Relaxed structures: Ta5W2C7

A uniaxial stress strained Ta5W2C7 along [1-100]. Positive strain is tensile. Indices refer to the conventional cell of the ordered crystal (R-3m). On the cubic axes of the simpler crystal in which Ta and W aren't told apart, [1-100] is of the type <211>. The atoms and the rest of the lattice relaxed, so that the only stress is the imposed one.

Ta5W2C7 (R-3m), unstable to distortion according to a learned potential, relaxed in PBE:
{"group": "R-3m", "cell": {"a": 3.147, "c": 53.88}, "sites": [["C", "3a", 0, 0, 0], ["C", "6c", 0, 0, 0.1426], ["C", "6c", 0, 0, 0.2872], ["C", "6c", 0, 0, 0.4276], ["Ta", "3b", 0, 0, 0.5], ["Ta", "6c", 0, 0, 0.0701], ["Ta", "6c", 0, 0, 0.2146], ["W", "6c", 0, 0, 0.3574]]}

Ta5W2C7 (R-3m), -2% uniaxial strain along [1-100], relaxed in r2SCAN:
{"group": "C2/m", "cell": {"a": 5.324, "b": 3.153, "c": 18.092, "beta": 95.27}, "sites": [["C", "2a", 0, 0, 0], ["C", "4i", 0.0723, 0.5, 0.7171], ["C", "4i", 0.1426, 0, 0.4279], ["C", "4i", 0.2132, 0.5, 0.1389], ["Ta", "2d", 0, 0.5, 0.5], ["Ta", "4i", 0.071, 0, 0.2103], ["Ta", "4i", 0.215, 0, 0.6436], ["W", "4i", 0.1436, 0.5, 0.9271]]}

Ta5W2C7 (R-3m), -2% uniaxial strain along [1-100], relaxed in PBE:
{"group": "C2/m", "cell": {"a": 5.341, "b": 3.163, "c": 18.146, "beta": 95.23}, "sites": [["C", "2a", 0, 0, 0], ["C", "4i", 0.072, 0.5, 0.7171], ["C", "4i", 0.1427, 0, 0.4279], ["C", "4i", 0.2137, 0.5, 0.1388], ["Ta", "2d", 0, 0.5, 0.5], ["Ta", "4i", 0.0708, 0, 0.2106], ["Ta", "4i", 0.2146, 0, 0.6437], ["W", "4i", 0.142, 0.5, 0.9276]]}

Ta5W2C7 (R-3m), -1% uniaxial strain along [1-100], relaxed in r2SCAN:
{"group": "C2/m", "cell": {"a": 5.378, "b": 3.145, "c": 18.046, "beta": 95.53}, "sites": [["C", "2a", 0, 0, 0], ["C", "4i", 0.0724, 0.5, 0.7172], ["C", "4i", 0.1426, 0, 0.4279], ["C", "4i", 0.2129, 0.5, 0.1388], ["Ta", "2d", 0, 0.5, 0.5], ["Ta", "4i", 0.0705, 0, 0.2102], ["Ta", "4i", 0.2148, 0, 0.6436], ["W", "4i", 0.1433, 0.5, 0.9271]]}

Ta5W2C7 (R-3m), -1% uniaxial strain along [1-100], relaxed in PBE:
{"group": "C2/m", "cell": {"a": 5.396, "b": 3.156, "c": 18.098, "beta": 95.51}, "sites": [["C", "2a", 0, 0, 0], ["C", "4i", 0.0722, 0.5, 0.7171], ["C", "4i", 0.1426, 0, 0.4279], ["C", "4i", 0.2132, 0.5, 0.1387], ["Ta", "2d", 0, 0.5, 0.5], ["Ta", "4i", 0.0705, 0, 0.2103], ["Ta", "4i", 0.2146, 0, 0.6436], ["W", "4i", 0.1425, 0.5, 0.9274]]}

Ta5W2C7 (R-3m), +1% uniaxial strain along [1-100], relaxed in r2SCAN:
{"group": "C2/m", "cell": {"a": 5.487, "b": 3.128, "c": 17.956, "beta": 95.98}, "sites": [["C", "2a", 0, 0, 0], ["C", "4i", 0.0723, 0.5, 0.7174], ["C", "4i", 0.1428, 0, 0.4278], ["C", "4i", 0.2134, 0.5, 0.1385], ["Ta", "2d", 0, 0.5, 0.5], ["Ta", "4i", 0.0692, 0, 0.2099], ["Ta", "4i", 0.2138, 0, 0.6436], ["W", "4i", 0.1398, 0.5, 0.9272]]}

Ta5W2C7 (R-3m), +1% uniaxial strain along [1-100], relaxed in PBE:
{"group": "C2/m", "cell": {"a": 5.505, "b": 3.138, "c": 18.005, "beta": 96.02}, "sites": [["C", "2a", 0, 0, 0], ["C", "4i", 0.0726, 0.5, 0.7174], ["C", "4i", 0.1426, 0, 0.4278], ["C", "4i", 0.2125, 0.5, 0.1384], ["Ta", "2d", 0, 0.5, 0.5], ["Ta", "4i", 0.0695, 0, 0.2102], ["Ta", "4i", 0.2145, 0, 0.6438], ["W", "4i", 0.1425, 0.5, 0.928]]}

Ta5W2C7 (R-3m), +2% uniaxial strain along [1-100], relaxed in r2SCAN:
{"group": "C2/m", "cell": {"a": 5.541, "b": 3.12, "c": 17.911, "beta": 96.14}, "sites": [["C", "2a", 0, 0, 0], ["C", "4i", 0.0719, 0.5, 0.7174], ["C", "4i", 0.143, 0, 0.4278], ["C", "4i", 0.2141, 0.5, 0.1384], ["Ta", "2d", 0, 0.5, 0.5], ["Ta", "4i", 0.0683, 0, 0.2097], ["Ta", "4i", 0.2128, 0, 0.6437], ["W", "4i", 0.1365, 0.5, 0.9273]]}

Ta5W2C7 (R-3m), +2% uniaxial strain along [1-100], relaxed in PBE:
{"group": "C2/m", "cell": {"a": 5.559, "b": 3.131, "c": 17.959, "beta": 96.24}, "sites": [["C", "2a", 0, 0, 0], ["C", "4i", 0.0726, 0.5, 0.7174], ["C", "4i", 0.1427, 0, 0.4278], ["C", "4i", 0.2126, 0.5, 0.1382], ["Ta", "2d", 0, 0.5, 0.5], ["Ta", "4i", 0.0688, 0, 0.2099], ["Ta", "4i", 0.214, 0, 0.6438], ["W", "4i", 0.1409, 0.5, 0.9279]]}

Ta5W2C7 (R-3m), +2% uniaxial strain along [1-100], other dimensions held, relaxed in r2SCAN:
{"group": "C2/m", "cell": {"a": 5.541, "b": 3.137, "c": 18.005, "beta": 95.89}, "sites": [["C", "2a", 0, 0, 0], ["C", "4i", 0.0711, 0.5, 0.7174], ["C", "4i", 0.1434, 0, 0.4278], ["C", "4i", 0.2158, 0.5, 0.1384], ["Ta", "2d", 0, 0.5, 0.5], ["Ta", "4i", 0.0684, 0, 0.2097], ["Ta", "4i", 0.2118, 0, 0.6436], ["W", "4i", 0.1324, 0.5, 0.9271]]}

Ta5W2C7 (R-3m), +2% uniaxial strain along [1-100], other dimensions held, relaxed in PBE:
{"group": "C2/m", "cell": {"a": 5.559, "b": 3.147, "c": 18.055, "beta": 95.89}, "sites": [["C", "2a", 0, 0, 0], ["C", "4i", 0.0719, 0.5, 0.7174], ["C", "4i", 0.143, 0, 0.4278], ["C", "4i", 0.2141, 0.5, 0.1383], ["Ta", "2d", 0, 0.5, 0.5], ["Ta", "4i", 0.0688, 0, 0.2099], ["Ta", "4i", 0.213, 0, 0.6438], ["W", "4i", 0.1369, 0.5, 0.9277]]}
